Co20Al3C6 (Fm-3m)

The starting structure is that of Co20Al3B6 (Fm-3m), with B replaced by C.

Method
VASP relaxed the atoms and the lattice in PBE, with PBE PAW potentials (C, Al, Co), a 520 eV cutoff, Gaussian smearing of 0.1 eV and 5×5×5 k-points along the computed cell's own vectors. The spins are collinear and spin–orbit coupling is left out, so no moment has an orbital part. An atom's moment is the part within a sphere round it, so the atoms' moments needn't add up to the cell's. In a test, such moments on V to Ni lay typically 0.2 to 0.4 μB from measured ordered moments. In a test, a search of spin orders like the one below ended with antiparallel spins for three in four known antiferromagnets, and with parallel ones for seven in eight ferromagnets.

Computing times, on virtual CPUs of a shared Intel Xeon server
Method | k-points | Work | Runs | Total CPU time
PBE (VASP) | 5×5×5 | 1 cell of 29 atoms, relaxed | 4 | 5.4 h
A total includes any relaxation, mostly from another method's geometry, and further runs for band edges, spin states, other properties or references, whose cells and meshes can differ.

The PBE formation energy is against the pure elements, each relaxed by the same method, and has no fitted corrections. In a test on known compounds, such values lay typically 0.05 eV per atom from measured enthalpies, and over 0.18 in one case of ten. It doesn't show whether the crystal is stable against other compounds.

Results
Property | Method and value
Net spin moment of the 29-atom cell | PBE gives 15.39 μB
Formation energy | PBE gives −0.034 eV/atom
Volume | PBE gives 9.51 Å³ per atom

In PBE the state given has parallel spins, and no gap or one of under 0.1 eV. Its spins started with sizes of 2.5 μB on Co. The crystal was first relaxed from a start with parallel spins, and two other patterns of signs were then tried at that geometry. The first state is the one given. The nearest other had antiparallel spins that cancel, and lay 57 meV per atom of Co above it. An order that wasn't tried may lie lower. The relaxation kept the symmetry of the atoms and their starting spins. Any distortions of under 0.02 Å were then averaged out.

Structure
The crystal is cubic, Fm-3m (No. 225), with a = 10.332 Å. These and the sites are of the conventional cell, and the computed one has 29 atoms.

Element | Site | Position | Spin moment in PBE (μB)
C | 24e | 0, 0, 0.2777 | −0.02
Al | 4a | 0, 0, 0 | −0.05
Al | 8c | 1/4, 1/4, 1/4 | −0.02
Co | 32f | 0.1155, 0.1155, 0.3845 | 0.29
Co | 48h | 0, 0.1691, 0.1691 | 1.13